Relaxed structures: TiRu

The amount of W in TiRu was varied, by putting it in place of one Ti atom in cells of 32, 16 and 8 atoms. In each cell the atoms and the lattice relaxed.

W substituting for Ti in TiRu (Pm-3m), 6.25% W, relaxed in r2SCAN (VASP):
{"group": "Fm-3m", "cell": {"a": 12.284}, "sites": [["Ru", "32f", 0.1246, 0.1246, 0.1246], ["Ru", "32f", 0.1253, 0.1253, 0.3747], ["Ti", "4b", 0, 0, 0.5], ["Ti", "8c", 0.25, 0.25, 0.25], ["Ti", "24d", 0, 0.25, 0.25], ["Ti", "24e", 0, 0, 0.2512], ["W", "4a", 0, 0, 0]]}

W substituting for Ti in TiRu (Pm-3m), 6.25% W, relaxed in PBE (VASP):
{"group": "Fm-3m", "cell": {"a": 12.325}, "sites": [["Ru", "32f", 0.1248, 0.1248, 0.1248], ["Ru", "32f", 0.1253, 0.1253, 0.3747], ["Ti", "4b", 0, 0, 0.5], ["Ti", "8c", 0.25, 0.25, 0.25], ["Ti", "24d", 0, 0.25, 0.25], ["Ti", "24e", 0, 0, 0.251], ["W", "4a", 0, 0, 0]]}

W substituting for Ti in TiRu (Pm-3m), 12.5% W, relaxed in r2SCAN (VASP):
{"group": "Pm-3m", "cell": {"a": 6.144}, "sites": [["Ru", "8g", 0.2506, 0.2506, 0.2506], ["Ti", "1b", 0.5, 0.5, 0.5], ["Ti", "3c", 0, 0.5, 0.5], ["Ti", "3d", 0, 0, 0.5], ["W", "1a", 0, 0, 0]]}

W substituting for Ti in TiRu (Pm-3m), 12.5% W, relaxed in PBE (VASP):
{"group": "Pm-3m", "cell": {"a": 6.166}, "sites": [["Ru", "8g", 0.2508, 0.2508, 0.2508], ["Ti", "1b", 0.5, 0.5, 0.5], ["Ti", "3c", 0, 0.5, 0.5], ["Ti", "3d", 0, 0, 0.5], ["W", "1a", 0, 0, 0]]}

W substituting for Ti in TiRu (Pm-3m), 25% W, relaxed in r2SCAN (VASP):
{"group": "Im-3m", "cell": {"a": 6.155}, "sites": [["Ru", "8c", 0.25, 0.25, 0.25], ["Ti", "6b", 0, 0, 0.5], ["W", "2a", 0, 0, 0]]}

W substituting for Ti in TiRu (Pm-3m), 25% W, relaxed in PBE (VASP):
{"group": "Im-3m", "cell": {"a": 6.179}, "sites": [["Ru", "8c", 0.25, 0.25, 0.25], ["Ti", "6b", 0, 0, 0.5], ["W", "2a", 0, 0, 0]]}

W substituting for Ti in TiRu (Pm-3m), 25% W, relaxed in LDA (GPAW):
{"group": "Im-3m", "cell": {"a": 6.065}, "sites": [["Ru", "8c", 0.25, 0.25, 0.25], ["Ti", "6b", 0, 0, 0.5], ["W", "2a", 0, 0, 0]]}

W substituting for Ti in TiRu (Pm-3m), 25% W, relaxed in LAK (VASP):
{"group": "Im-3m", "cell": {"a": 6.216}, "sites": [["Ru", "8c", 0.25, 0.25, 0.25], ["Ti", "6b", 0, 0, 0.5], ["W", "2a", 0, 0, 0]]}

W substituting for Ti in TiRu (Pm-3m), 25% W, relaxed in vdW-DF2 (SIESTA):
{"group": "Im-3m", "cell": {"a": 6.316}, "sites": [["Ru", "8c", 0.25, 0.25, 0.25], ["Ti", "6b", 0, 0, 0.5], ["W", "2a", 0, 0, 0]]}
